Relaxed structures: SnZnS2

In a sheet of SnZnS2, one Zn atom in 8 was replaced by Cu or In. All runs used one cell of 32 atoms, in which the atoms and the in-plane lattice relaxed.

A sheet of SnZnS2, relaxed in HSE06 (our DFT code):
32
Lattice="7.2711 10.6257 0 -12.3249 3.7246 0 0 0 15.8296" pbc="T T F"
S -2.773 1.04 6.42
S -4.037 4.627 6.42
S 1.494 4.559 6.42
S -9.567 4.696 6.42
S 0.231 8.146 6.42
S -5.3 8.215 6.42
S -1.033 11.734 6.42
S -6.564 11.802 6.42
Sn -7.966 3.244 7.695
Sn -2.435 3.175 7.695
Sn 1.832 6.694 7.695
Sn -9.229 6.831 7.695
Sn -3.698 6.763 7.695
Sn 6.1 10.213 7.695
Sn 0.569 10.282 7.695
Sn -4.962 10.35 7.695
Zn 0.012 4.037 8.337
Zn -5.519 4.105 8.337
Zn -11.049 4.174 8.337
Zn -1.251 7.624 8.337
Zn 4.279 7.556 8.337
Zn -6.782 7.693 8.337
Zn 3.016 11.143 8.337
Zn -2.515 11.212 8.337
S 1.406 2.511 9.418
S -4.125 2.58 9.418
S 0.142 6.099 9.418
S -5.388 6.168 9.418
S 4.41 9.618 9.418
S -1.121 9.687 9.418
S -6.652 9.755 9.418
S -2.384 13.274 9.418

A sheet of SnZnS2, relaxed in PBEsol (our DFT code):
32
Lattice="7.1526 10.5023 0 -12.1552 3.7027 0 0 0 15.8296" pbc="T T F"
S -2.758 1.024 6.406
S 1.443 4.5 6.406
S -4.009 4.576 6.406
S -9.461 4.651 6.406
S -5.26 8.127 6.406
S 0.193 8.051 6.406
S -1.058 11.602 6.406
S -6.51 11.678 6.406
Sn -7.839 3.227 7.702
Sn -2.387 3.151 7.702
Sn 1.815 6.627 7.702
Sn -3.637 6.702 7.702
Sn -9.09 6.778 7.702
Sn 6.017 10.102 7.702
Sn 0.564 10.178 7.702
Sn -4.888 10.254 7.702
Zn 0.028 4.002 8.325
Zn -5.424 4.077 8.325
Zn -10.876 4.153 8.325
Zn 4.23 7.477 8.325
Zn -6.674 7.629 8.325
Zn -1.222 7.553 8.325
Zn 2.979 11.028 8.325
Zn -2.473 11.104 8.325
S 1.365 2.476 9.436
S -4.088 2.552 9.436
S 0.114 6.028 9.436
S -5.338 6.103 9.436
S 4.316 9.503 9.436
S -1.137 9.579 9.436
S -6.589 9.655 9.436
S -2.387 13.13 9.436

A sheet of SnZnS2, relaxed in r2SCAN (our DFT code):
32
Lattice="7.1964 10.5753 0 -12.2351 3.7321 0 0 0 15.8296" pbc="T T F"
S -2.764 1.037 6.41
S 1.464 4.536 6.41
S -4.023 4.614 6.41
S -9.511 4.691 6.41
S 0.205 8.113 6.41
S -5.283 8.191 6.41
S -1.055 11.69 6.41
S -6.543 11.768 6.41
Sn -7.896 3.25 7.694
Sn -2.409 3.172 7.694
Sn -3.668 6.749 7.694
Sn 1.819 6.671 7.694
Sn -9.156 6.827 7.694
Sn 0.56 10.248 7.694
Sn 6.047 10.171 7.694
Sn -4.928 10.326 7.694
Zn 0.013 4.025 8.338
Zn -5.475 4.103 8.338
Zn -10.963 4.18 8.338
Zn 4.241 7.524 8.338
Zn -1.247 7.602 8.338
Zn -6.734 7.68 8.338
Zn 2.981 11.101 8.338
Zn -2.506 11.179 8.338
S 1.38 2.496 9.427
S -4.107 2.574 9.427
S 0.121 6.073 9.427
S -5.367 6.151 9.427
S 4.349 9.572 9.427
S -6.627 9.728 9.427
S -1.139 9.65 9.427
S -2.398 13.227 9.427

A sheet of SnZnS2, relaxed in r2SCAN+D3(BJ)-ATM (our DFT code):
32
Lattice="7.1543 10.5252 0 -12.1708 3.7195 0 0 0 15.8296" pbc="T T F"
S -2.755 1.031 6.403
S 1.449 4.513 6.403
S -4.009 4.592 6.403
S -9.468 4.671 6.403
S 0.195 8.074 6.403
S -5.263 8.153 6.403
S -1.059 11.635 6.403
S -6.518 11.715 6.403
Sn -7.854 3.238 7.689
Sn -2.396 3.159 7.689
Sn 1.809 6.641 7.689
Sn -3.65 6.72 7.689
Sn -9.108 6.799 7.689
Sn 6.013 10.123 7.689
Sn 0.554 10.202 7.689
Sn -4.904 10.281 7.689
Zn 0.01 4.006 8.342
Zn -5.448 4.085 8.342
Zn -10.907 4.165 8.342
Zn 4.214 7.488 8.342
Zn -6.702 7.647 8.342
Zn -1.244 7.567 8.342
Zn 2.96 11.049 8.342
Zn -2.498 11.129 8.342
S 1.378 2.487 9.435
S -4.08 2.566 9.435
S 0.124 6.048 9.435
S -5.334 6.127 9.435
S 4.329 9.53 9.435
S -1.13 9.609 9.435
S -6.588 9.688 9.435
S -2.384 13.17 9.435

A sheet of SnZnS2, relaxed in HSE12 (our DFT code):
32
Lattice="7.2702 10.6018 0 -12.3091 3.7066 0 0 0 15.8296" pbc="T T F"
S -2.767 1.036 6.423
S 1.498 4.548 6.423
S -4.027 4.613 6.423
S -9.552 4.678 6.423
S 0.238 8.125 6.423
S -5.287 8.19 6.423
S -1.022 11.702 6.423
S -6.547 11.767 6.423
Sn -7.957 3.229 7.695
Sn -2.432 3.164 7.695
Sn -3.692 6.741 7.695
Sn 1.833 6.677 7.695
Sn -9.217 6.806 7.695
Sn 6.098 10.189 7.695
Sn -4.952 10.318 7.695
Sn 0.573 10.254 7.695
Zn 0.009 4.024 8.337
Zn -5.515 4.089 8.337
Zn -11.04 4.154 8.337
Zn 4.274 7.536 8.337
Zn -1.25 7.601 8.337
Zn -6.775 7.666 8.337
Zn 3.015 11.114 8.337
Zn -2.51 11.178 8.337
S 1.411 2.507 9.414
S -4.114 2.572 9.414
S -5.374 6.149 9.414
S 0.151 6.084 9.414
S 4.416 9.597 9.414
S -6.633 9.726 9.414
S -1.109 9.661 9.414
S -2.368 13.239 9.414

A sheet of SnZnS2, relaxed in AM05 (SIESTA):
32
Lattice="7.2003 10.5714 0 -12.2357 3.7266 0 0 0 15.8296" pbc="T T F"
S -2.783 1.029 6.384
S 1.446 4.527 6.384
S -4.042 4.603 6.384
S -9.531 4.679 6.384
S 0.187 8.102 6.384
S -5.301 8.178 6.384
S -1.071 11.676 6.384
S -6.56 11.752 6.384
Sn -7.891 3.248 7.707
Sn -2.403 3.172 7.707
Sn -3.662 6.746 7.707
Sn 1.827 6.67 7.707
Sn -9.15 6.822 7.707
Sn 0.568 10.245 7.707
Sn 6.056 10.168 7.707
Sn -4.921 10.321 7.707
Zn 0.034 4.03 8.317
Zn -5.454 4.106 8.317
Zn -10.943 4.182 8.317
Zn 4.264 7.528 8.317
Zn -1.225 7.604 8.317
Zn -6.713 7.68 8.317
Zn 3.005 11.103 8.317
Zn -2.484 11.179 8.317
S 1.376 2.493 9.462
S -4.113 2.569 9.462
S -5.371 6.144 9.462
S 0.117 6.068 9.462
S -1.142 9.642 9.462
S 4.347 9.566 9.462
S -6.63 9.718 9.462
S -2.401 13.217 9.462

Cu substituting for Zn in a sheet of SnZnS2, 1 in 8, spin-polarized, relaxed in HSE06 (our DFT code):
32
Lattice="7.1815 10.6393 0 -12.2635 3.7914 0 0 0 15.8296" pbc="T T F"
S -4.135 4.633 6.412
S 1.512 4.61 6.386
S -9.491 4.768 6.446
S -5.401 8.229 6.412
S 0.249 8.198 6.364
S -1.015 11.786 6.386
S -2.657 1.042 6.496
S -6.499 11.954 6.496
Sn -3.744 6.792 7.636
Sn -2.463 3.246 7.669
Sn -7.979 3.268 7.735
Sn 1.838 6.746 7.659
Sn -9.252 6.884 7.735
Sn 0.577 10.325 7.659
Sn -4.968 10.358 7.669
Sn 6.11 10.262 7.862
Zn -0.046 4.15 8.235
Zn -2.517 11.168 8.235
Zn -1.269 7.663 8.251
Zn -5.541 4.129 8.404
Zn 4.263 7.603 8.376
Zn -6.813 7.741 8.404
Zn 3.004 11.177 8.376
Cu -10.966 4.248 8.451
S 1.194 2.517 9.325
S -2.574 13.217 9.325
S -4.091 2.618 9.436
S -5.371 6.219 9.431
S 0.127 6.168 9.367
S -1.118 9.704 9.367
S -6.63 9.827 9.436
S 4.352 9.643 9.511

Cu substituting for Zn in a sheet of SnZnS2, 1 in 8, spin-polarized, relaxed in PBEsol (our DFT code):
32
Lattice="7.0367 10.5073 0 -12.068 3.7793 0 0 0 15.8296" pbc="T T F"
S 1.443 4.545 6.381
S -4.097 4.592 6.403
S -9.387 4.723 6.411
S -5.347 8.141 6.403
S 0.192 8.097 6.358
S -1.059 11.649 6.381
S -2.634 1.042 6.47
S -6.431 11.824 6.47
Sn -2.411 3.226 7.683
Sn -7.857 3.262 7.743
Sn -3.676 6.734 7.657
Sn 1.811 6.675 7.663
Sn -9.11 6.821 7.743
Sn 0.563 10.22 7.663
Sn -4.889 10.261 7.683
Sn 6.029 10.152 7.841
Zn -0.02 4.107 8.266
Zn -1.239 7.593 8.262
Zn -2.474 11.073 8.266
Zn -5.444 4.106 8.384
Cu -10.756 4.241 8.368
Zn 4.203 7.526 8.351
Zn -6.701 7.675 8.384
Zn 2.961 11.055 8.351
S 1.148 2.456 9.354
S -4.06 2.588 9.449
S 0.108 6.101 9.403
S -1.124 9.6 9.403
S -6.574 9.726 9.449
S -2.598 13.092 9.354
S -5.322 6.155 9.452
S 4.252 9.527 9.506

Cu substituting for Zn in a sheet of SnZnS2, 1 in 8, spin-polarized, relaxed in r2SCAN (our DFT code):
32
Lattice="7.0978 10.5841 0 -12.1637 3.8008 0 0 0 15.8296" pbc="T T F"
S -4.118 4.62 6.402
S 1.48 4.58 6.383
S -9.429 4.764 6.434
S -5.38 8.204 6.402
S 0.219 8.162 6.357
S -1.043 11.743 6.383
S -2.652 1.044 6.476
S -6.478 11.91 6.476
Sn -3.71 6.778 7.634
Sn -2.434 3.241 7.665
Sn -7.909 3.28 7.743
Sn 1.822 6.718 7.658
Sn -9.174 6.873 7.743
Sn -4.932 10.334 7.665
Sn 0.564 10.291 7.658
Sn 6.056 10.217 7.842
Zn -0.04 4.13 8.256
Zn -1.264 7.639 8.257
Zn -2.509 11.142 8.256
Zn -5.491 4.128 8.405
Cu -10.879 4.253 8.436
Zn 4.22 7.569 8.37
Zn -6.759 7.727 8.405
Zn 2.966 11.131 8.37
S 1.169 2.49 9.344
S -2.594 13.177 9.344
S -4.07 2.611 9.442
S 0.106 6.141 9.382
S -5.342 6.203 9.44
S -1.135 9.666 9.382
S -6.601 9.8 9.442
S 4.287 9.594 9.504

Cu substituting for Zn in a sheet of SnZnS2, 1 in 8, spin-polarized, relaxed in r2SCAN+D3(BJ)-ATM (our DFT code):
32
Lattice="7.0489 10.5308 0 -12.0922 3.7899 0 0 0 15.8296" pbc="T T F"
S 0.207 8.121 6.348
S -4.109 4.597 6.395
S 1.463 4.554 6.377
S -9.378 4.746 6.422
S -5.365 8.163 6.395
S -1.05 11.688 6.377
S -2.639 1.04 6.465
S -6.448 11.857 6.465
Sn -3.692 6.748 7.627
Sn -2.422 3.23 7.658
Sn -7.867 3.271 7.742
Sn 1.81 6.687 7.651
Sn -9.125 6.842 7.742
Sn 0.558 10.243 7.651
Sn -4.906 10.286 7.658
Sn 6.02 10.168 7.83
Zn -0.043 4.113 8.262
Zn -1.263 7.604 8.259
Zn -2.499 11.089 8.262
Zn -5.465 4.11 8.414
Cu -10.814 4.24 8.446
Zn 4.192 7.533 8.371
Zn -6.727 7.693 8.414
Zn 2.944 11.077 8.371
S 1.16 2.48 9.359
S -4.039 2.602 9.45
S 0.111 6.117 9.39
S -5.305 6.18 9.45
S -1.124 9.623 9.39
S -6.561 9.762 9.45
S -2.585 13.115 9.359
S 4.267 9.551 9.508

Cu substituting for Zn in a sheet of SnZnS2, 1 in 8, spin-polarized, relaxed in HSE12 (our DFT code):
32
Lattice="7.1913 10.6192 0 -12.2586 3.7696 0 0 0 15.8296" pbc="T T F"
S -4.129 4.618 6.416
S 1.518 4.601 6.386
S -5.392 8.203 6.416
S 0.258 8.178 6.366
S -1.001 11.755 6.386
S -2.649 1.035 6.506
S -9.487 4.746 6.464
S -6.483 11.923 6.506
Sn -3.739 6.77 7.637
Sn -7.968 3.245 7.736
Sn -2.464 3.236 7.67
Sn 1.842 6.732 7.656
Sn -9.244 6.867 7.736
Sn -4.96 10.324 7.67
Sn 0.587 10.297 7.656
Sn 6.113 10.239 7.879
Zn -0.053 4.145 8.224
Zn -1.266 7.641 8.249
Zn -2.512 11.125 8.224
Zn -5.538 4.112 8.405
Zn 4.263 7.584 8.376
Zn -6.807 7.714 8.405
Zn 3.008 11.15 8.376
Cu -10.955 4.229 8.451
S 1.196 2.52 9.315
S -2.556 13.174 9.315
S -4.082 2.608 9.433
S -5.36 6.199 9.427
S 0.14 6.154 9.361
S -1.102 9.681 9.361
S -6.614 9.798 9.433
S 4.358 9.621 9.512

Cu substituting for Zn in a sheet of SnZnS2, 1 in 8, spin-polarized, relaxed in AM05 (SIESTA):
32
Lattice="7.0874 10.5826 0 -12.1547 3.8061 0 0 0 15.8296" pbc="T T F"
S 0.197 8.156 6.341
S -2.677 1.041 6.449
S -4.136 4.618 6.382
S 1.456 4.58 6.365
S -9.449 4.759 6.388
S -5.396 8.198 6.382
S -1.063 11.731 6.365
S -6.501 11.9 6.449
Sn -2.429 3.243 7.681
Sn 1.823 6.723 7.681
Sn -3.704 6.782 7.654
Sn -4.929 10.339 7.681
Sn 0.566 10.292 7.681
Sn -7.911 3.288 7.754
Sn -9.173 6.869 7.754
Sn 6.066 10.223 7.841
Zn -1.245 7.648 8.242
Zn -0.013 4.135 8.25
Cu -10.822 4.276 8.33
Zn -2.487 11.158 8.25
Zn -5.472 4.138 8.375
Zn 4.238 7.581 8.356
Zn -6.739 7.735 8.375
Zn 2.986 11.136 8.356
S 1.157 2.472 9.376
S 0.096 6.141 9.425
S -1.144 9.663 9.425
S -2.616 13.187 9.376
S -4.08 2.611 9.478
S -5.351 6.202 9.476
S 4.287 9.596 9.539
S -6.611 9.797 9.478

In substituting for Zn in a sheet of SnZnS2, 1 in 8, spin-polarized, relaxed in HSE06 (our DFT code):
32
Lattice="7.2704 10.7218 0 -12.3845 3.8 0 0 0 15.8296" pbc="T T F"
S -3.1 1.321 6.217
S -6.702 11.55 6.217
S 1.519 4.592 6.485
S -9.502 4.815 6.507
S -4.069 4.777 6.533
S -5.292 8.249 6.533
S 0.202 8.232 6.506
S -1.053 11.895 6.485
Sn 5.928 10.249 6.952
Sn -2.469 3.224 7.67
Sn -5.018 10.462 7.67
Sn -7.939 3.293 7.779
Sn 1.824 6.76 7.753
Sn -9.238 6.981 7.779
Sn 0.543 10.396 7.753
Sn -3.712 6.854 7.859
Zn 4.328 7.583 8.236
Zn 3.011 11.324 8.236
Zn -0.014 4.089 8.343
Zn -2.562 11.327 8.343
In -11.327 4.172 8.365
Zn -1.261 7.717 8.435
Zn -5.493 4.184 8.458
Zn -6.773 7.819 8.458
S 4.555 9.765 9.006
S -4.1 2.601 9.451
S 1.422 2.608 9.499
S 0.124 6.141 9.46
S -1.169 9.814 9.46
S -6.68 9.925 9.451
S -2.372 13.38 9.499
S -5.437 6.247 9.557

In substituting for Zn in a sheet of SnZnS2, 1 in 8, spin-polarized, relaxed in PBEsol (our DFT code):
32
Lattice="7.1636 10.5895 0 -12.2184 3.7637 0 0 0 15.8296" pbc="T T F"
S -3.103 1.289 6.204
S -6.666 11.404 6.204
S 1.47 4.531 6.465
S -4.018 4.707 6.514
S -9.388 4.761 6.487
S 0.169 8.126 6.493
S -5.237 8.167 6.514
S -1.07 11.743 6.465
Sn 5.83 10.12 6.963
Sn -2.408 3.174 7.679
Sn -4.943 10.371 7.679
Sn -7.805 3.266 7.775
Sn 1.805 6.681 7.764
Sn -9.091 6.917 7.775
Sn 0.538 10.278 7.764
Sn -3.646 6.783 7.858
Zn 4.271 7.491 8.236
Zn 2.968 11.191 8.236
Zn 0.014 4.041 8.335
Zn -2.512 11.212 8.335
In -11.169 4.133 8.381
Zn -5.395 4.143 8.43
Zn -1.23 7.633 8.422
Zn -6.663 7.744 8.43
S 4.473 9.642 9.044
S -4.06 2.566 9.466
S 1.413 2.602 9.529
S 0.091 6.057 9.478
S -1.188 9.69 9.478
S -6.611 9.809 9.466
S -2.323 13.211 9.529
S -5.39 6.168 9.555

In substituting for Zn in a sheet of SnZnS2, 1 in 8, spin-polarized, relaxed in r2SCAN (our DFT code):
32
Lattice="7.2094 10.6644 0 -12.301 3.7935 0 0 0 15.8296" pbc="T T F"
S -3.113 1.296 6.206
S -6.705 11.497 6.206
S 1.494 4.569 6.474
S -9.453 4.797 6.503
S -4.04 4.751 6.515
S -5.263 8.224 6.515
S 0.185 8.191 6.499
S -1.064 11.833 6.474
Sn 5.882 10.197 6.945
Sn -2.435 3.199 7.662
Sn -4.985 10.439 7.662
Sn -7.866 3.291 7.771
Sn 1.811 6.728 7.763
Sn -9.16 6.964 7.771
Sn 0.536 10.349 7.763
Sn -3.678 6.83 7.852
Zn 4.288 7.544 8.246
Zn 2.978 11.266 8.246
Zn -0.004 4.066 8.344
Zn -2.547 11.287 8.344
In -11.252 4.163 8.409
Zn -5.447 4.17 8.443
Zn -1.256 7.683 8.431
Zn -6.723 7.795 8.443
S 4.509 9.713 9.019
S -4.079 2.592 9.455
S 1.425 2.621 9.524
S 0.093 6.103 9.47
S -5.418 6.218 9.55
S -1.195 9.76 9.47
S -6.647 9.882 9.455
S -2.338 13.308 9.524

In substituting for Zn in a sheet of SnZnS2, 1 in 8, spin-polarized, relaxed in r2SCAN+D3(BJ)-ATM (our DFT code):
32
Lattice="7.1669 10.6084 0 -12.2328 3.7764 0 0 0 15.8296" pbc="T T F"
S -3.115 1.272 6.202
S -6.697 11.442 6.202
S 1.486 4.55 6.468
S -4.025 4.72 6.499
S -9.408 4.771 6.496
S 0.185 8.15 6.497
S -5.245 8.184 6.499
S -1.057 11.77 6.468
Sn 5.852 10.145 6.938
Sn -2.421 3.175 7.647
Sn -4.963 10.394 7.647
Sn -7.819 3.278 7.765
Sn 1.8 6.695 7.773
Sn -3.659 6.796 7.833
Sn -9.105 6.93 7.765
Sn 0.532 10.295 7.773
Zn -0.007 4.041 8.34
Zn 4.26 7.511 8.266
Zn -2.539 11.231 8.34
Zn 2.961 11.2 8.266
In -11.196 4.142 8.426
Zn -5.416 4.148 8.443
Zn -1.256 7.642 8.428
Zn -6.688 7.758 8.443
S 4.508 9.672 9.038
S -4.043 2.585 9.461
S 1.426 2.614 9.532
S 0.084 6.068 9.477
S -5.378 6.191 9.55
S -1.198 9.708 9.477
S -6.597 9.837 9.461
S -2.317 13.241 9.532

In substituting for Zn in a sheet of SnZnS2, 1 in 8, spin-polarized, relaxed in HSE12 (our DFT code):
32
Lattice="7.2682 10.6969 0 -12.3672 3.7819 0 0 0 15.8296" pbc="T T F"
S -3.092 1.321 6.22
S -6.681 11.512 6.22
S 1.521 4.58 6.489
S -9.488 4.796 6.51
S -4.059 4.766 6.541
S -5.276 8.221 6.541
S 0.205 8.209 6.51
S -1.044 11.863 6.489
Sn 5.931 10.226 6.949
Sn -2.467 3.214 7.672
Sn 1.824 6.743 7.75
Sn -5.007 10.429 7.672
Sn 0.548 10.367 7.75
Sn -7.93 3.278 7.779
Sn -9.225 6.955 7.779
Sn -3.705 6.832 7.867
Zn 4.324 7.564 8.231
Zn 3.01 11.293 8.231
Zn -0.017 4.076 8.344
Zn -2.558 11.292 8.344
In -11.314 4.153 8.358
Zn -1.258 7.694 8.44
Zn -5.489 4.167 8.461
Zn -6.765 7.792 8.461
S 4.561 9.743 8.996
S -4.09 2.591 9.448
S -6.663 9.896 9.448
S 1.424 2.597 9.491
S 0.137 6.126 9.457
S -1.154 9.791 9.457
S -2.362 13.347 9.491
S -5.425 6.227 9.558

In substituting for Zn in a sheet of SnZnS2, 1 in 8, spin-polarized, relaxed in AM05 (SIESTA):
32
Lattice="7.2134 10.6777 0 -12.3125 3.8013 0 0 0 15.8296" pbc="T T F"
S -3.141 1.325 6.179
S -6.717 11.478 6.179
S 1.472 4.57 6.447
S -1.088 11.84 6.447
S -9.445 4.811 6.453
S -4.058 4.759 6.508
S -5.28 8.228 6.508
S 0.157 8.193 6.48
Sn 5.854 10.199 6.938
Sn -2.431 3.21 7.692
Sn -4.982 10.454 7.692
Sn -7.865 3.295 7.779
Sn 1.817 6.739 7.769
Sn -9.164 6.983 7.779
Sn 0.54 10.366 7.769
Sn -3.675 6.843 7.885
Zn 4.31 7.549 8.219
Zn 2.99 11.296 8.219
Zn 0.016 4.087 8.331
In -11.259 4.172 8.334
Zn -2.526 11.304 8.331
Zn -5.433 4.185 8.431
Zn -1.232 7.703 8.424
Zn -6.711 7.813 8.431
S 4.506 9.724 9.051
S -4.094 2.589 9.494
S 1.412 2.61 9.538
S 0.099 6.112 9.51
S -1.192 9.778 9.51
S -6.668 9.896 9.494
S -2.363 13.33 9.538
S -5.437 6.223 9.594
